Crystal record: HfTa2SiC4 (P3m1)

HfTa2SiC4 was modelled from ZrTa2SiC4 (P3m1; itself made from SiC by substitution) by replacing Zr by Hf.

Our DFT code relaxed the cell in r2SCAN, with our DFT code's soft PAW datasets, plane waves to 500 eV, Gaussian smearing of 0.1 eV. A copy was also relaxed with the hybrid HSE06 (our DFT code) and PBEsol (our DFT code).

Computing times, on virtual CPUs of a shared AMD EPYC server
Method | k-points | One run
r2SCAN (our DFT code) | 13×13×4 | 69 s on 1 CPU
PBEsol (our DFT code) | 13×13×4 | 42 s on 1 CPU
r2SCAN-L (VASP) | 13×13×4 | not given
LAK (VASP) | 13×13×4 | not given
HSE06 (our DFT code) | 11×11×3 | 66 s on 4 CPUs
HISS (our DFT code) | 11×11×3 | 61 s on 4 CPUs
One run is the wall time to compute the 8-atom cell from scratch, at fixed geometry with those k-points, plus any analysis of its bands, orbitals and charges, which differs between methods.

The formation energy's elemental references include diamond-cubic C. HSE06 tends to make a metal's bands too wide and its moments too large, so a GGA is often nearer to measurement. The density of states is a broadened average over interpolated bands, and can be 20% or more from the value at the Fermi level itself.

Trigonal, P3m1 (No. 156), with a = 3.358 Å, c = 11.074 Å
C 1a (0, 0, 0.7648), 1c (2/3, 1/3, 0.2396), 1b (1/3, 2/3, 0.5162), 1b (1/3, 2/3, 0.9784)
Si 1a (0, 0, 0.9374)
Hf 1c (2/3, 1/3, 0.4398)
Ta 1b (1/3, 2/3, 0.6991), 1b (1/3, 2/3, 0.1767)

At 0 K, PBEsol finds no imaginary vibration at the zone centre.

Formation energy (eV/atom): r2SCAN gives −0.154, HSE06 gives −0.065, PBEsol gives −0.007
Volume per atom (Å³): r2SCAN gives 13.51, HSE06 gives 13.47, PBEsol gives 13.33
Bulk modulus (GPa): r2SCAN gives 191, HSE06 gives 195, PBEsol gives 193
Density of states at E_F (states/eV per atom): r2SCAN gives 0.50, HSE06 gives 0.42, PBEsol gives 0.53
Shear modulus (GPa): r2SCAN gives 72, HSE06 gives 68, PBEsol gives 64
Debye temperature from elasticity (K): r2SCAN gives 388, HSE06 gives 376, PBEsol gives 363

It has no band gap in r2SCAN, and the states at the Fermi level are mainly Ta d and Hf d. It has none in HSE06 or HISS either.